Relaxed structures: Sc6Ag5Sn

The outermost plane of Ag on both faces of a (001) film of Sc6Ag5Sn was replaced by Mg, Cu or Cd. The film has 12 atoms in its cell. They relaxed, at the in-plane lattice that an earlier step gave it.

A (001) film of Sc6Ag5Sn, about 7 Å thick ({110} on the underlying cubic axes), relaxed in PBEsol:
12
Lattice="6.8368 0 0 0 4.8073 0 0 0 17.9036" pbc="T T F"
Sc 1.74 0 6.506
Sc 5.097 0 6.506
Ag 0 2.404 6.695
Ag 3.418 2.404 6.706
Sn 0 0 8.952
Ag 3.418 0 8.952
Sc 1.763 2.404 8.952
Sc 5.074 2.404 8.952
Ag 0 2.404 11.208
Ag 3.418 2.404 11.198
Sc 1.74 0 11.397
Sc 5.097 0 11.397

A (001) film of Sc6Ag5Sn, about 7 Å thick ({110} on the underlying cubic axes), with Mg for the outermost Ag, relaxed in PBEsol:
12
Lattice="6.8368 0 0 0 4.8073 0 0 0 17.8902" pbc="T T F"
Mg 0 2.404 6.102
Mg 3.418 2.404 6.065
Sc 1.747 0 6.641
Sc 5.09 0 6.641
Sn 0 0 8.945
Ag 3.418 0 8.945
Sc 1.755 2.404 8.945
Sc 5.081 2.404 8.945
Sc 1.747 0 11.25
Sc 5.09 0 11.25
Mg 0 2.404 11.788
Mg 3.418 2.404 11.825

A (001) film of Sc6Ag5Sn, about 7 Å thick ({110} on the underlying cubic axes), with Cu for the outermost Ag, relaxed in PBEsol:
12
Lattice="6.8368 0 0 0 4.8073 0 0 0 17.8902" pbc="T T F"
Sc 1.745 0 6.585
Sc 5.092 0 6.585
Cu 0 2.404 6.901
Cu 3.418 2.404 6.867
Sn 0 0 8.945
Ag 3.418 0 8.945
Sc 1.771 2.404 8.945
Sc 5.065 2.404 8.945
Cu 0 2.404 10.989
Cu 3.418 2.404 11.023
Sc 1.745 0 11.305
Sc 5.092 0 11.305

A (001) film of Sc6Ag5Sn, about 7 Å thick ({110} on the underlying cubic axes), with Cd for the outermost Ag, relaxed in PBEsol:
12
Lattice="6.8368 0 0 0 4.8073 0 0 0 17.8902" pbc="T T F"
Cd 0 2.404 6.38
Sc 1.734 0 6.476
Sc 5.103 0 6.476
Cd 3.418 2.404 6.494
Sn 0 0 8.945
Ag 3.418 0 8.945
Sc 1.746 2.404 8.945
Sc 5.091 2.404 8.945
Sc 1.734 0 11.414
Sc 5.103 0 11.414
Cd 3.418 2.404 11.396
Cd 0 2.404 11.511
